Relaxed structures: ScGa3O6

One point defect at a time was put into ScGa3O6: O vacancy (next to 1 Ga and 3 Sc); O vacancy (next to 4 Ga); Ga interstitial. The perfect cell has 30 atoms. Its lattice was held, and the atoms relaxed.

A neutral O vacancy (next to 1 Ga and 3 Sc) in ScGa3O6 (P-3m1), 30-atom cell, relaxed in PBE (VASP):
29
Lattice="4.8834 0 2.8194 0 0 5.6388 0 -12.0244 0" pbc="T T T"
O 0.035 -6.98 1.72
Ga 0.006 -9.063 1.871
O 1.649 -2.908 2.745
O 1.635 -8.762 2.817
Ga 1.623 -0.014 2.779
Sc 1.598 -6.232 2.906
Ga 0.022 -2.953 3.737
O 3.319 -0.949 3.74
O 3.121 -5.019 3.817
Ga 3.252 -2.953 3.782
O 0.02 -0.949 3.816
O 1.708 -10.991 4.569
Ga 1.627 -9.063 4.701
O 4.816 -10.991 4.825
O 1.511 -6.98 4.802
O 0.016 -9.082 5.643
O 3.262 -8.762 5.639
Sc 3.32 -6.232 5.562
O 0.027 -3.292 5.649
Ga 0.011 0 5.64
Ga 3.223 -0.014 5.647
O 3.206 -2.908 5.687
O 4.871 -5.019 6.426
Ga 1.751 -3.808 6.645
O 1.591 -0.716 6.552
O 3.283 -10.997 7.529
Ga 3.278 -9.053 7.526
O 3.292 -6.962 7.534
Sc 4.757 -5.767 8.38

A neutral O vacancy (next to 4 Ga) in ScGa3O6 (P-3m1), 30-atom cell, relaxed in PBE (VASP):
29
Lattice="4.8834 0 2.8194 0 0 5.6388 0 -12.0244 0" pbc="T T T"
Sc 0 -6.231 0.002
O 1.559 -5.092 0.983
O 0.332 -11.095 1.692
Ga 0.006 -9.156 1.88
O 3.152 -10.909 2.251
O 1.64 -2.789 2.723
Ga 4.702 -11.869 2.787
O 1.598 -8.74 2.816
Sc 1.629 -6.231 2.824
O 4.875 -8.74 2.853
Ga 1.568 -11.869 2.998
O 3.266 -4.95 3.633
Ga 3.276 -2.979 3.695
O 0.118 -4.95 3.819
Ga 0.069 -2.979 3.779
O 3.208 -0.955 3.786
O 1.257 -10.909 4.609
Ga 1.635 -9.021 4.717
O 1.753 -7.023 4.758
O 4.773 -6.999 4.767
O 3.274 -9.274 5.632
Sc 3.308 -5.821 5.612
O 3.271 -3.121 5.634
O 0.093 -2.789 5.682
Ga 2.923 -0.533 5.835
Ga 1.634 -3.252 6.579
O 4.839 -0.955 6.611
O 3.27 -7.023 7.386
Ga 3.247 -9.021 7.509

A neutral Ga interstitial in ScGa3O6 (P-3m1), 30-atom cell, relaxed in PBE (VASP):
31
Lattice="4.8834 0 2.8194 0 0 5.6388 0 -12.0244 0" pbc="T T T"
Sc 0.041 -5.93 0.029
O 0.118 -9.186 0.069
Ga 0.712 -11.128 0.416
Ga 1.673 -2.913 0.972
O 2.086 -1.031 1.266
Ga 3.291 -8.946 1.905
O 0.136 -6.886 1.872
Ga 0.078 -8.789 1.99
O 3.302 -6.941 2.01
O 0.065 -10.816 2.252
Ga 4.248 -0.732 2.459
Sc 1.678 -5.749 2.825
O 1.642 -3.298 2.838
O 4.846 -2.673 2.808
Ga 1.611 -11.914 2.945
O 1.699 -8.832 2.861
O 0.016 -1.044 3.443
Ga 0.003 -3.07 3.706
O 3.37 -4.971 3.837
Ga 3.219 -3.069 3.829
O 2.95 -1.044 3.902
O 2.013 -10.815 4.615
Ga 1.745 -8.791 4.687
O 1.595 -6.888 4.679
Ga 3.353 -11.969 5.571
O 3.323 -8.562 5.677
Sc 3.286 -6.11 5.691
O 3.265 -3.028 5.655
O 1.662 -4.918 6.505
O 4.828 -4.973 6.644
O 2.881 -10.83 7.251
